Trigonal RbKZn2As2 from first principles

This crystal was built from RbKZn2P2 (P-3m1) by replacing P by As.

VASP relaxed the cell in HSE06, with PBE PAW potentials (K_sv, Zn, As, Rb_sv), a 450 eV cutoff, Gaussian smearing of 0.02 eV, 25% exact exchange screened at 0.2 1/Å, and energies, forces and stresses corrected to twice the k-points along each axis by r2SCAN's change. A copy was also relaxed with r2SCAN (VASP), the machine-learned potential PET-OMAD-S and revTPSS (VASP).

Computing times, on virtual CPUs of a shared Intel Xeon server
Method | k-points | One run
HSE06 (VASP) | 5×5×2 | 4.5 min on 6 CPUs
r2SCAN (VASP) | 7×7×3 | 4 min on 1 CPU
revTPSS (VASP) | 7×7×3 | 2.9 min on 2 CPUs
M06-SX (VASP) | 4×4×2 | 4.2 min on 2 CPUs
PET-OMAD-S | n/a | under 1 s on 1 CPU
One run is the wall time to compute the 6-atom cell from scratch, at fixed geometry with those k-points, plus any analysis of its bands, orbitals and charges, which differs between methods. Semilocal runs correct the energies, forces and stresses of HSE06 (VASP) for a coarse k-mesh, and a single run's time leaves them out.

Property | HSE06 | r2SCAN | PET-OMAD-S | revTPSS
Band gap (eV) | 1.02 | 0.77 | n/a | 0.51
Formation energy (eV/atom) | −0.544 | −0.592 | −0.436 | −0.411
Volume per atom (Å³) | 27.92 | 27.24 | 26.76 | 26.80
Bulk modulus (GPa) | n/a | n/a | 35 | n/a
Harmonic-mean electron mass (m_e) | n/a | 0.082 | n/a | 0.058
Harmonic-mean hole mass (m_e) | n/a | 0.13 | n/a | 0.10

In HSE06 the gap is direct; the valence edge is mainly As p; the conduction edge is mainly As s and Zn s. All-electron LDA (VWN) in the program FLEUR disagrees on the band gap, giving 0.07 eV. vdW-DF3-opt2 typically makes a semiconductor's gap 1.2 eV too narrow. VdW-DF3-opt2 in the program Quantum ESPRESSO disagrees on the band gap, giving 0.22 eV.

At 0 K, PBEsol in the program Quantum ESPRESSO finds no imaginary vibration at the zone centre.

The crystal is trigonal, P-3m1 (No. 164), with a = 4.251 Å, c = 10.702 Å. Its sites are As 2d (2/3, 1/3, 0.2578); K 1b (0, 0, 1/2); Zn 2d (1/3, 2/3, 0.2589); Rb 1a (0, 0, 0).